Computed properties of Hf5N5SO (Cm)

Hf5N5SO was derived from Hf5N5O2 (C2/m) by replacing 50% of the O by S in an ordered pattern.

Structure relaxed by r2SCAN in the program VASP. Relaxed separately: PBE (VASP) and the machine-learned potential SevenNet-l3i5.

Computing times, on virtual CPUs of a shared server
Method | k-points | One run
r2SCAN (VASP) | 10×10×4 | not given
r2SCAN (GPAW) | 10×10×4 | 31 min on 8 CPUs
PBE (VASP) | 10×10×4 | not given
SCAN (VASP) | 10×10×4 | not given
SevenNet-l3i5 | n/a | 1.2 s on 1 CPU
One run is the wall time to compute the 12-atom cell from scratch, at fixed geometry with those k-points, plus any analysis of its bands, orbitals and charges, which differs between methods.

The formation energy's elemental references include the S8 molecule. The density of states is a broadened average over interpolated bands, and can be 20% or more from the value at the Fermi level itself.

{"space_group": "Cm (No. 8)", "abc_angstrom": [10.51, 3.051, 10.212], "angles": [90, 108.93, 90], "sites": [["N", "2a", 0.522, 0, 0.532], ["N", "2a", 0.3452, 0, 0.896], ["N", "2a", 0.2773, 0, 0.6368], ["N", "2a", 0.7358, 0, 0.3767], ["N", "2a", 0.6385, 0, 0.0771], ["S", "2a", 0.9425, 0, 0.2064], ["O", "2a", 0.0593, 0, 0.7856], ["Hf", "2a", 0.8995, 0, 0.5825], ["Hf", "2a", 0.2541, 0, 0.2177], ["Hf", "2a", 0.7097, 0, 0.7708], ["Hf", "2a", 0.1183, 0, 0.4482], ["Hf", "2a", 0.9978, 0, 0.9702]]}

Property | r2SCAN | PBE | SevenNet-l3i5
Formation energy (eV/atom) | −2.106 | −1.820 | −1.848
Volume per atom (Å³) | 12.91 | 13.13 | 13.15
Bulk modulus (GPa) | n/a | n/a | 163
Density of states within 0.4 eV of E_F (states/eV per atom) | 0.10 | 0.11 | n/a

It has no band gap in r2SCAN, and the states at the Fermi level are mainly Hf d.

At 0 K, SevenNet-l3i5 finds no imaginary vibration in a supercell of 48 atoms. Its r2SCAN energy of mixing from Hf5N5O2 and Hf5N5S2 in the C2/m structure is +46 meV/atom.